Relaxed structures: C10H6As4O4

In C10H6As4O4, every O atom was replaced by S, Se or Te. Each began in the structure of C10H6As4O4, and the atoms and the lattice relaxed within its symmetry.

C10H6As4O4 (Fmmm), relaxed in r2SCAN+D3(BJ)-ATM (our DFT code):
{"group": "Fmmm", "cell": {"a": 6.585, "b": 11.911, "c": 18.253}, "sites": [["As", "16m", 0, 0.0977, 0.2297], ["C", "8h", 0, 0.1144, 0], ["C", "16m", 0, 0.0609, 0.0682], ["C", "16m", 0, 0.1331, 0.1306], ["H", "8h", 0, 0.2047, 0], ["H", "16m", 0, 0.212, 0.3402], ["O", "16m", 0, 0.244, 0.1148]]}

C10H6As4O4 (Fmmm), relaxed in SCAN+rVV10 (VASP):
{"group": "Fmmm", "cell": {"a": 6.221, "b": 12.069, "c": 17.995}, "sites": [["As", "16m", 0, 0.0971, 0.2335], ["C", "8h", 0, 0.1128, 0], ["C", "16m", 0, 0.0602, 0.0693], ["C", "16m", 0, 0.1309, 0.132], ["H", "8h", 0, 0.202, 0], ["H", "16m", 0, 0.2147, 0.3383], ["O", "16m", 0, 0.2407, 0.1164]]}

C10H6As4O4 (Fmmm), relaxed in LDA (SIESTA):
{"group": "Fmmm", "cell": {"a": 6.095, "b": 11.709, "c": 18.034}, "sites": [["As", "16m", 0, 0.1014, 0.2343], ["C", "8h", 0, 0.1179, 0], ["C", "16m", 0, 0.0625, 0.0698], ["C", "16m", 0, 0.1376, 0.1326], ["H", "8h", 0, 0.2133, 0], ["H", "16m", 0, 0.203, 0.3367], ["O", "16m", 0, 0.2499, 0.3835]]}

C10H6As4S4 (Fmmm), unstable to distortion according to a learned potential, relaxed in rVV10 (our DFT code):
{"group": "Fmmm", "cell": {"a": 6.96, "b": 10.791, "c": 20.821}, "sites": [["As", "16m", 0, 0.1096, 0.2036], ["C", "8h", 0, 0.1246, 0], ["C", "16m", 0, 0.0678, 0.0609], ["C", "16m", 0, 0.149, 0.1159], ["H", "8h", 0, 0.2254, 0], ["H", "16m", 0, 0.1543, 0.3369], ["S", "16m", 0, 0.1889, 0.3996]]}

C10H6As4S4 (Fmmm), unstable to distortion according to a learned potential, relaxed in r2SCAN+D3(BJ)-ATM (our DFT code):
{"group": "Fmmm", "cell": {"a": 7.06, "b": 10.849, "c": 20.928}, "sites": [["As", "16m", 0, 0.1068, 0.2005], ["C", "8h", 0, 0.1234, 0], ["C", "16m", 0, 0.067, 0.0601], ["C", "16m", 0, 0.1468, 0.1148], ["H", "8h", 0, 0.223, 0], ["H", "16m", 0, 0.1598, 0.3381], ["S", "16m", 0, 0.1933, 0.4001]]}

C10H6As4S4 (Fmmm), unstable to distortion according to a learned potential, relaxed in SCAN+rVV10 (VASP):
{"group": "Fmmm", "cell": {"a": 6.957, "b": 10.903, "c": 20.671}, "sites": [["As", "16m", 0, 0.1063, 0.203], ["C", "8h", 0, 0.1227, 0], ["C", "16m", 0, 0.0666, 0.0608], ["C", "16m", 0, 0.1461, 0.116], ["H", "8h", 0, 0.222, 0], ["H", "16m", 0, 0.1618, 0.3364], ["S", "16m", 0, 0.1957, 0.3989]]}

C10H6As4S4 (Fmmm), unstable to distortion according to a learned potential, relaxed in HSE06+D3(BJ) (our DFT code):
{"group": "Fmmm", "cell": {"a": 6.89, "b": 10.807, "c": 20.442}, "sites": [["As", "16m", 0, 0.107, 0.2043], ["C", "8h", 0, 0.1236, 0], ["C", "16m", 0, 0.0669, 0.0613], ["C", "16m", 0, 0.1471, 0.1171], ["H", "8h", 0, 0.2236, 0], ["H", "16m", 0, 0.1592, 0.335], ["S", "16m", 0, 0.1932, 0.3983]]}

C10H6As4Se4 (Fmmm), unstable to distortion according to a learned potential, relaxed in rVV10 (our DFT code):
{"group": "Fmmm", "cell": {"a": 7.256, "b": 10.712, "c": 21.085}, "sites": [["As", "16m", 0, 0.1107, 0.2011], ["C", "8h", 0, 0.1253, 0], ["C", "16m", 0, 0.0685, 0.0602], ["C", "16m", 0, 0.1489, 0.1147], ["H", "8h", 0, 0.2269, 0], ["H", "16m", 0, 0.1407, 0.3324], ["Se", "16m", 0, 0.1717, 0.4014]]}

C10H6As4Se4 (Fmmm), unstable to distortion according to a learned potential, relaxed in r2SCAN+D3(BJ)-ATM (our DFT code):
{"group": "Fmmm", "cell": {"a": 7.367, "b": 10.739, "c": 21.283}, "sites": [["As", "16m", 0, 0.1081, 0.1972], ["C", "8h", 0, 0.1244, 0], ["C", "16m", 0, 0.0678, 0.0592], ["C", "16m", 0, 0.1473, 0.1131], ["H", "8h", 0, 0.2251, 0], ["H", "16m", 0, 0.1461, 0.3347], ["Se", "16m", 0, 0.1764, 0.4021]]}

C10H6As4Se4 (Fmmm), unstable to distortion according to a learned potential, relaxed in SCAN+rVV10 (VASP):
{"group": "Fmmm", "cell": {"a": 7.272, "b": 10.727, "c": 21.135}, "sites": [["As", "16m", 0, 0.1084, 0.1986], ["C", "8h", 0, 0.1242, 0], ["C", "16m", 0, 0.0678, 0.0596], ["C", "16m", 0, 0.1473, 0.1137], ["H", "8h", 0, 0.2251, 0], ["H", "16m", 0, 0.1457, 0.3339], ["Se", "16m", 0, 0.1762, 0.4019]]}

C10H6As4Se4 (Fmmm), unstable to distortion according to a learned potential, relaxed in HSE06+D3(BJ) (our DFT code):
{"group": "Fmmm", "cell": {"a": 7.146, "b": 10.694, "c": 20.787}, "sites": [["As", "16m", 0, 0.1083, 0.201], ["C", "8h", 0, 0.1247, 0], ["C", "16m", 0, 0.0678, 0.0604], ["C", "16m", 0, 0.1477, 0.1154], ["H", "8h", 0, 0.2258, 0], ["H", "16m", 0, 0.146, 0.3313], ["Se", "16m", 0, 0.1763, 0.4003]]}

C10H6As4Se4 (Fmmm), unstable to distortion according to a learned potential, relaxed in LDA (SIESTA):
{"group": "Fmmm", "cell": {"a": 6.872, "b": 10.838, "c": 20.148}, "sites": [["As", "16m", 0, 0.1087, 0.2101], ["C", "8h", 0, 0.1248, 0], ["C", "16m", 0, 0.0676, 0.0632], ["C", "16m", 0, 0.1481, 0.1204], ["H", "8h", 0, 0.2284, 0], ["H", "16m", 0, 0.149, 0.3225], ["Se", "16m", 0, 0.1774, 0.3965]]}

C10H6As4Te4 (Fmmm), unstable to distortion according to a learned potential, relaxed in rVV10 (our DFT code):
{"group": "Fmmm", "cell": {"a": 7.679, "b": 11.18, "c": 21.289}, "sites": [["As", "16m", 0, 0.1065, 0.1992], ["C", "8h", 0, 0.1194, 0], ["C", "16m", 0, 0.0657, 0.0598], ["C", "16m", 0, 0.1425, 0.1138], ["H", "8h", 0, 0.2168, 0], ["H", "16m", 0, 0.1406, 0.3242], ["Te", "16m", 0, 0.1663, 0.4023]]}

C10H6As4Te4 (Fmmm), unstable to distortion according to a learned potential, relaxed in r2SCAN+D3(BJ)-ATM (our DFT code):
{"group": "Fmmm", "cell": {"a": 7.826, "b": 11.19, "c": 21.482}, "sites": [["As", "16m", 0, 0.1041, 0.1955], ["C", "8h", 0, 0.1188, 0], ["C", "16m", 0, 0.0652, 0.0588], ["C", "16m", 0, 0.1413, 0.1122], ["H", "8h", 0, 0.2155, 0], ["H", "16m", 0, 0.1451, 0.3265], ["Te", "16m", 0, 0.1703, 0.4028]]}

C10H6As4Te4 (Fmmm), unstable to distortion according to a learned potential, relaxed in SCAN+rVV10 (VASP):
{"group": "Fmmm", "cell": {"a": 7.735, "b": 11.109, "c": 21.348}, "sites": [["As", "16m", 0, 0.105, 0.1967], ["C", "8h", 0, 0.1196, 0], ["C", "16m", 0, 0.0656, 0.0592], ["C", "16m", 0, 0.1421, 0.1128], ["H", "8h", 0, 0.2171, 0], ["H", "16m", 0, 0.1426, 0.3257], ["Te", "16m", 0, 0.1681, 0.4028]]}

C10H6As4Te4 (Fmmm), unstable to distortion according to a learned potential, relaxed in HSE06+D3(BJ) (our DFT code):
{"group": "Fmmm", "cell": {"a": 7.496, "b": 11.031, "c": 21.085}, "sites": [["As", "16m", 0, 0.1054, 0.1983], ["C", "8h", 0, 0.1202, 0], ["C", "16m", 0, 0.0658, 0.0597], ["C", "16m", 0, 0.143, 0.1139], ["H", "8h", 0, 0.2183, 0], ["H", "16m", 0, 0.1416, 0.3241], ["Te", "16m", 0, 0.1675, 0.4018]]}
